Orthorhombic Ti3Ni3Ge2Si from first principles

This crystal was derived from Ti3Pt3Ge2Si (Imm2; itself made from TiPtGe by substitution) by replacing Pt by Ni.

The geometry is from r2SCAN (VASP, 500 eV cutoff) under symmetry constraints. Single-point runs followed with the hybrid HSE06 (VASP). Values from PBEsol (Quantum ESPRESSO) and the machine-learned potential SevenNet-l3i5 follow a separate relaxation.

Computing times, on virtual CPUs of a shared Intel Xeon server
Method | k-points | One run
r2SCAN (VASP) | 7×7×7 | not given
PBEsol (Quantum ESPRESSO) | 7×7×7 | 2.5 min on 8 CPUs
r2SCAN+rVV10 (VASP) | 7×7×7 | not given
LMBJ (VASP) | 7×7×7 | not given
HSE06 (VASP) | 4×4×4 | not given
SevenNet-l3i5 | n/a | under 1 s on 1 CPU
One run is the wall time to compute the 9-atom cell from scratch, at fixed geometry with those k-points, plus any analysis of its bands, orbitals and charges, which differs between methods.

The properties listed below are for a state with no moment on Ni.

The crystal is orthorhombic (Imm2). Its primitive cell in extended XYZ format, in Å:
9
Lattice="-3.9548 0 0 0 0 -5.5946 1.9774 -5.9345 -2.7973" pbc="T T T"
Si -1.977 0 -5.59
Ti 0 -1.969 -5.599
Ti -1.977 -3.965 -2.801
Ti -1.977 0 -2.788
Ge 0 -1.978 -2.799
Ge -1.977 -3.957 -5.596
Ni -1.977 -1.943 -4.219
Ni 0 -3.991 -7.016
Ni 0 0 -1.354

At 0 K, SevenNet-l3i5 finds no imaginary vibration in a supercell of 72 atoms.

Property | Method and value
Band gap (eV) | r2SCAN gives 0.76, HSE06 gives 0.90, PBEsol gives 0.70
Formation energy (eV/atom) | r2SCAN gives −0.776, PBEsol gives −0.764, SevenNet-l3i5 gives −0.731
Volume per atom (Å³) | r2SCAN gives 14.59, PBEsol gives 14.37, SevenNet-l3i5 gives 14.65
Bulk modulus (GPa) | SevenNet-l3i5 gives 175
Harmonic-mean hole mass (m_e) | r2SCAN gives 0.84, PBEsol gives 1.01

In r2SCAN the gap is indirect; the valence edge is mainly Ti d; the conduction edge is mainly Ni d and Ti d.